Relaxed structures: Mg2LaTaN4

In Mg2LaTaN4, one N atom in 16 (site 1 of 3) was replaced by P or As. All runs used one cell of 32 atoms, in which the atoms and the lattice relaxed.

Mg2LaTaN4 (Pmn21), relaxed in HSE06 (VASP):
{"group": "Pmn2_1", "cell": {"a": 7.378, "b": 5.94, "c": 5.458}, "sites": [["La", "2a", 0, 0.1767, 0.0006], ["Mg", "4b", 0.2495, 0.3323, 0.4849], ["N", "2a", 0, 0.1337, 0.5355], ["N", "2a", 0, 0.7874, 0.1256], ["N", "4b", 0.2165, 0.6616, 0.6049], ["Ta", "2a", 0, 0.8065, 0.4798]]}

Mg2LaTaN4 (Pmn21), relaxed in PBEsol (VASP):
{"group": "Pmn2_1", "cell": {"a": 7.39, "b": 5.924, "c": 5.426}, "sites": [["La", "2a", 0, 0.1783, 0.0004], ["Mg", "4b", 0.2492, 0.3308, 0.4863], ["N", "2a", 0, 0.1356, 0.535], ["N", "2a", 0, 0.7887, 0.1234], ["N", "4b", 0.2176, 0.6616, 0.6045], ["Ta", "2a", 0, 0.8067, 0.4807]]}

Mg2LaTaN4 (Pmn21), relaxed in r2SCAN (VASP):
{"group": "Pmn2_1", "cell": {"a": 7.399, "b": 5.92, "c": 5.475}, "sites": [["La", "2a", 0, 0.1792, 0.9996], ["Mg", "4b", 0.2493, 0.3315, 0.4846], ["N", "2a", 0, 0.1359, 0.5341], ["N", "2a", 0, 0.7856, 0.1251], ["N", "4b", 0.2163, 0.6608, 0.6066], ["Ta", "2a", 0, 0.8062, 0.4799]]}

Mg2LaTaN4 (Pmn21), relaxed in r2SCAN-L (VASP):
{"group": "Pmn2_1", "cell": {"a": 7.386, "b": 5.92, "c": 5.47}, "sites": [["La", "2a", 0, 0.1781, 0.9999], ["Mg", "4b", 0.249, 0.3318, 0.4844], ["N", "2a", 0, 0.1367, 0.5333], ["N", "2a", 0, 0.784, 0.1242], ["N", "4b", 0.2167, 0.6597, 0.6075], ["Ta", "2a", 0, 0.8058, 0.48]]}

P substituting for N (site 1 of 3) in Mg2LaTaN4 (Pmn21), 1 in 16, relaxed in HSE06 (VASP):
32
Lattice="0 6.155 5.539 0 -6.1577 5.5419 7.3179 -0.0013 5.5404" pbc="T T T"
N 0 -0.756 2.612
Ta 0 1.208 2.871
N 0 1.309 4.786
N 0 -4.696 4.863
N 2.12 -2.112 4.926
La 0 -1.084 5.261
N 3.649 0.761 5.339
La 0 5.193 5.514
Mg 1.811 2.063 5.624
Mg 1.878 -4.065 5.675
Ta 3.661 -1.197 5.66
N 3.672 -1.312 7.592
N 3.646 4.844 7.59
N 1.608 2.203 7.718
N 1.671 -4.155 7.77
N 5.647 2.001 7.768
P 0 -0.865 8.093
La 3.747 -5.205 8.316
La 3.571 0.951 8.314
Mg 5.444 -2.027 8.363
Mg 1.874 4.13 8.361
Mg 2.053 -2.249 8.475
Ta 0 1.476 8.468
Mg 5.265 3.907 8.474
N 5.198 -2.113 10.467
N 2.057 -2.093 10.563
N 5.26 4.063 10.562
N 3.669 0.759 10.88
Mg 5.44 -4.066 11.216
Ta 3.656 -1.198 11.201
Mg 5.506 2.062 11.164
N 5.71 2.202 13.259

P substituting for N (site 1 of 3) in Mg2LaTaN4 (Pmn21), 1 in 16, relaxed in PBEsol (VASP):
32
Lattice="0 6.147 5.5175 0 -6.1481 5.5186 7.3032 -0.0005 5.518" pbc="T T T"
N 0 -0.766 2.603
Ta 0 1.201 2.854
N 0 1.294 4.775
N 0 -4.697 4.855
N 2.108 -2.11 4.904
La 0 -1.087 5.249
N 3.64 0.772 5.318
La 0 5.195 5.501
Mg 1.881 -4.064 5.647
Ta 3.655 -1.189 5.632
Mg 1.812 2.054 5.593
N 3.664 -1.301 7.566
N 3.639 4.847 7.566
N 1.679 -4.151 7.74
N 5.624 1.996 7.74
N 1.617 2.202 7.683
P 0 -0.86 8.066
La 3.746 -5.196 8.286
Mg 5.444 -2.015 8.321
La 3.557 0.951 8.285
Mg 1.859 4.133 8.32
Mg 2.051 -2.247 8.44
Ta 0 1.475 8.43
Mg 5.252 3.901 8.439
N 5.195 -2.11 10.422
N 2.039 -2.086 10.522
N 5.265 4.062 10.522
N 3.663 0.771 10.836
Ta 3.648 -1.19 11.15
Mg 5.491 2.054 11.111
Mg 5.422 -4.065 11.165
N 5.686 2.202 13.201

P substituting for N (site 1 of 3) in Mg2LaTaN4 (Pmn21), 1 in 16, relaxed in r2SCAN (VASP):
32
Lattice="0 6.1438 5.5531 0 -6.1451 5.5544 7.335 -0.0006 5.5538" pbc="T T T"
N 0 -0.768 2.625
Ta 0 1.204 2.879
N 0 1.314 4.803
N 0 -4.673 4.877
N 2.128 -2.114 4.932
La 0 -1.097 5.284
N 3.656 0.772 5.36
La 0 5.175 5.537
Mg 1.817 2.058 5.637
Mg 1.884 -4.061 5.689
Ta 3.671 -1.194 5.673
N 3.682 -1.317 7.613
N 3.653 4.827 7.612
N 1.611 2.208 7.726
N 1.674 -4.144 7.781
N 5.661 2.001 7.781
P 0 -0.865 8.117
La 3.759 -5.185 8.338
La 3.576 0.959 8.337
Mg 5.46 -2.018 8.386
Mg 1.875 4.127 8.386
Mg 2.057 -2.243 8.494
Ta 0 1.477 8.485
Mg 5.278 3.901 8.494
N 5.207 -2.114 10.485
N 2.063 -2.092 10.578
N 5.272 4.053 10.577
N 3.679 0.772 10.914
Mg 5.451 -4.062 11.243
Ta 3.664 -1.195 11.227
Mg 5.518 2.057 11.19
N 5.724 2.208 13.28

As substituting for N (site 1 of 3) in Mg2LaTaN4 (Pmn21), 1 in 16, relaxed in HSE06 (VASP):
32
Lattice="0 6.1809 5.5625 0 -6.182 5.5637 7.3089 -0.0006 5.5631" pbc="T T T"
N 0 -0.747 2.619
Ta 0 1.22 2.879
N 0 1.314 4.793
N 0 -4.691 4.89
N 2.128 -2.123 4.934
La 0 -1.098 5.228
N 3.644 0.757 5.36
La 0 5.231 5.547
Mg 1.884 -4.073 5.708
Ta 3.657 -1.2 5.686
Mg 1.803 2.071 5.651
N 3.664 -1.318 7.618
N 3.645 4.864 7.617
N 1.609 2.229 7.749
N 1.682 -4.179 7.807
N 5.626 2.003 7.806
As 0 -0.876 8.1
La 3.759 -5.243 8.352
Mg 5.426 -2.031 8.388
La 3.55 0.938 8.352
Mg 1.883 4.151 8.387
Mg 2.084 -2.286 8.532
Ta 0 1.528 8.519
Mg 5.225 3.895 8.532
N 5.18 -2.123 10.497
N 2.051 -2.1 10.619
N 5.258 4.082 10.618
N 3.665 0.757 10.923
Ta 3.652 -1.201 11.249
Mg 5.506 2.07 11.214
Mg 5.425 -4.074 11.271
N 5.7 2.228 13.312

As substituting for N (site 1 of 3) in Mg2LaTaN4 (Pmn21), 1 in 16, relaxed in PBEsol (VASP):
32
Lattice="0 6.1715 5.5435 0 -6.1716 5.5436 7.2908 -0.0001 5.5435" pbc="T T T"
N 0 -0.757 2.611
Ta 0 1.212 2.863
N 0 1.297 4.782
N 0 -4.69 4.886
N 2.117 -2.121 4.911
La 0 -1.102 5.216
N 3.634 0.768 5.341
La 0 5.236 5.537
Mg 1.802 2.06 5.624
Mg 1.888 -4.071 5.684
Ta 3.649 -1.193 5.66
N 3.653 -1.306 7.595
N 3.638 4.866 7.595
N 1.618 2.227 7.717
N 1.69 -4.175 7.781
N 5.6 1.996 7.781
As 0 -0.871 8.076
La 3.756 -5.235 8.329
Mg 5.424 -2.019 8.348
La 3.534 0.937 8.329
Mg 1.867 4.153 8.348
Mg 2.085 -2.286 8.504
Ta 0 1.528 8.487
Mg 5.206 3.886 8.504
N 5.174 -2.121 10.455
N 2.029 -2.092 10.585
N 5.261 4.079 10.585
N 3.657 0.768 10.885
Mg 5.403 -4.071 11.227
Ta 3.642 -1.193 11.204
Mg 5.489 2.06 11.168
N 5.672 2.227 13.261

As substituting for N (site 1 of 3) in Mg2LaTaN4 (Pmn21), 1 in 16, relaxed in r2SCAN (VASP):
32
Lattice="0 6.1682 5.5747 0 -6.1678 5.5742 7.3281 0.0002 5.5744" pbc="T T T"
N 0 -0.76 2.631
Ta 0 1.216 2.887
N 0 1.318 4.809
N 0 -4.667 4.903
N 2.137 -2.125 4.938
La 0 -1.111 5.25
N 3.652 0.77 5.379
La 0 5.21 5.569
Mg 1.89 -4.069 5.719
Ta 3.667 -1.198 5.696
Mg 1.81 2.065 5.662
N 3.676 -1.321 7.636
N 3.653 4.847 7.636
N 1.685 -4.166 7.816
N 5.643 2.002 7.816
N 1.612 2.234 7.755
As 0 -0.877 8.122
La 3.77 -5.221 8.371
Mg 5.443 -2.021 8.409
La 3.558 0.947 8.371
Mg 1.885 4.147 8.409
Mg 2.089 -2.278 8.547
Ta 0 1.529 8.532
Mg 5.239 3.89 8.547
N 5.191 -2.125 10.512
N 2.057 -2.098 10.629
N 5.271 4.07 10.629
N 3.676 0.77 10.954
Mg 5.519 2.065 11.236
Mg 5.438 -4.069 11.294
Ta 3.661 -1.198 11.271
N 5.716 2.234 13.329

As substituting for N (site 1 of 3) in Mg2LaTaN4 (Pmn21), 1 in 16, relaxed in r2SCAN-L (VASP):
32
Lattice="0 6.157 5.5687 0 -6.1573 5.569 7.3253 -0.0002 5.5688" pbc="T T T"
N 0 -0.768 2.626
Ta 0 1.214 2.883
N 0 1.318 4.81
N 0 -4.654 4.908
N 2.134 -2.128 4.927
La 0 -1.115 5.249
N 3.651 0.777 5.376
La 0 5.197 5.565
Mg 1.891 -4.063 5.716
Ta 3.666 -1.197 5.689
Mg 1.811 2.057 5.655
N 3.675 -1.323 7.633
N 3.65 4.834 7.633
N 1.615 2.234 7.739
N 1.687 -4.154 7.805
N 5.639 2.004 7.805
As 0 -0.88 8.117
La 3.769 -5.208 8.365
Mg 5.443 -2.015 8.399
La 3.556 0.949 8.365
Mg 1.882 4.142 8.399
Mg 2.09 -2.273 8.539
Ta 0 1.531 8.525
Mg 5.236 3.884 8.539
N 5.191 -2.128 10.496
N 2.056 -2.103 10.615
N 5.27 4.054 10.615
N 3.675 0.777 10.944
Mg 5.514 2.056 11.224
Mg 5.434 -4.063 11.285
Ta 3.66 -1.197 11.258
N 5.711 2.234 13.308
